Tl2HgSe2 (Pbam)

The starting structure is a calculated one, made by putting other elements into a structure from the Materials Project or the Crystallography Open Database and relaxing it with the learned potential PET-OMat.

VASP relaxed the cell in r2SCAN, with PBE PAW potentials (Se, Hg, Tl_d), a 450 eV cutoff, Gaussian smearing of 0.02 eV. A copy was also relaxed with the hybrid HSE06 (VASP), PBEsol (VASP) and the machine-learned potential PET-MAD-S 1.6.

Computing times, on virtual CPUs of a shared Intel Xeon server
Method | k-points | One run
r2SCAN (VASP) | 4×2×6 | not given
PBEsol (VASP) | 4×2×6 | not given
mBJ (VASP) | 4×2×6 | not given
GLLB-SC (GPAW) | 4×2×6 | 2.7 min on 2 CPUs
HSE06 (VASP) | 2×1×3 | not given
PET-MAD-S 1.6 | n/a | under 1 s on 1 CPU
One run is the wall time to compute the 10-atom cell from scratch, at fixed geometry with those k-points, plus any analysis of its bands, orbitals and charges, which differs between methods. Semilocal runs correct the energies, forces and stresses of HSE06 (VASP) for a coarse k-mesh, and a single run's time leaves them out.

Spin-orbit coupling is left out of the properties listed below, though the crystal holds Hg and Tl. The HSE06 k-mesh is coarse, which can put its gap about 0.1 eV off.

The crystal is orthorhombic (Pbam). Its primitive cell in extended XYZ format, in Å:
10
Lattice="6.3972 0 0 0 11.5927 0 0 0 4.2403" pbc="T T T"
Se 1.636 7.707 2.12
Se 4.761 3.886 2.12
Se 4.834 9.682 2.12
Se 1.563 1.91 2.12
Hg 0 0 2.12
Hg 3.199 5.796 2.12
Tl 0.679 4.187 0
Tl 5.718 7.406 0
Tl 3.878 1.609 0
Tl 2.519 9.983 0

Property | r2SCAN | HSE06 | PBEsol | PET-MAD-S 1.6
Band gap (eV) | 0.88 | 1.58 | 0.30 | n/a
Formation energy (eV/atom) | −0.347 | −0.338 | −0.230 | −0.372
Volume per atom (Å³) | 31.45 | 33.55 | 29.13 | 31.40
Bulk modulus (GPa) | 16 | n/a | 19 | n/a
Harmonic-mean electron mass (m_e) | 0.309 | n/a | 0.277 | n/a
Harmonic-mean hole mass (m_e) | 1.51 | n/a | 0.97 | n/a
Shear modulus (GPa) | 5 | n/a | 7 | n/a

In r2SCAN the gap is indirect; the valence edge is mainly Se p and Tl s; the conduction edge is mainly Tl p and Hg p.

At 0 K, PBEsol finds no imaginary vibration at the zone centre, though N12 in the program VASP finds a vibration that is very soft or unstable.